Relaxed structures: CoSi2

The outermost plane of Si on both faces of a (110) film of CoSi2 was replaced by V or Mo. The film has 15 atoms in its cell. They relaxed, at the in-plane lattice that an earlier step gave it.

A (110) film of CoSi2, about 9 Å thick, relaxed in PBEsol (GPAW):
15
Lattice="3.7562 0 0 0 5.312 0 0 0 20.5131" pbc="T T F"
Si 0 1.331 6.534
Co 1.878 2.656 6.473
Si 0 3.981 6.534
Co 0 0 8.396
Si 1.878 1.34 8.354
Si 1.878 3.972 8.354
Si 0 1.345 10.257
Co 1.878 2.656 10.257
Si 0 3.967 10.257
Co 0 0 12.117
Si 1.878 1.34 12.159
Si 1.878 3.972 12.159
Si 0 1.331 13.979
Co 1.878 2.656 14.04
Si 0 3.981 13.979

A (110) film of CoSi2, about 9 Å thick, with V for the outermost Si, relaxed in PBEsol (GPAW):
15
Lattice="3.7562 0 0 0 5.312 0 0 0 20.5147" pbc="T T F"
V 0 1.347 6.371
V 0 3.965 6.371
Co 1.878 2.656 6.507
Co 0 0 8.259
Si 1.878 1.348 8.363
Si 1.878 3.964 8.363
Si 0 1.284 10.257
Co 1.878 2.656 10.257
Si 0 4.028 10.257
Si 1.878 1.348 12.152
Si 1.878 3.964 12.152
Co 0 0 12.255
Co 1.878 2.656 14.007
V 0 1.347 14.144
V 0 3.965 14.144

A (110) film of CoSi2, about 9 Å thick, with Mo for the outermost Si, spin-polarized, relaxed in PBEsol (GPAW):
15
Lattice="3.7562 0 0 0 5.312 0 0 0 20.5147" pbc="T T F"
Mo 0 1.174 6.225
Mo 0 4.138 6.225
Co 1.878 2.656 6.453
Si 1.878 1.354 8.32
Si 1.878 3.958 8.32
Co 0 0 8.38
Si 0 1.311 10.257
Co 1.878 2.656 10.257
Si 0 4.001 10.257
Co 0 0 12.135
Si 1.878 1.354 12.195
Si 1.878 3.958 12.195
Co 1.878 2.656 14.061
Mo 0 1.174 14.29
Mo 0 4.138 14.29
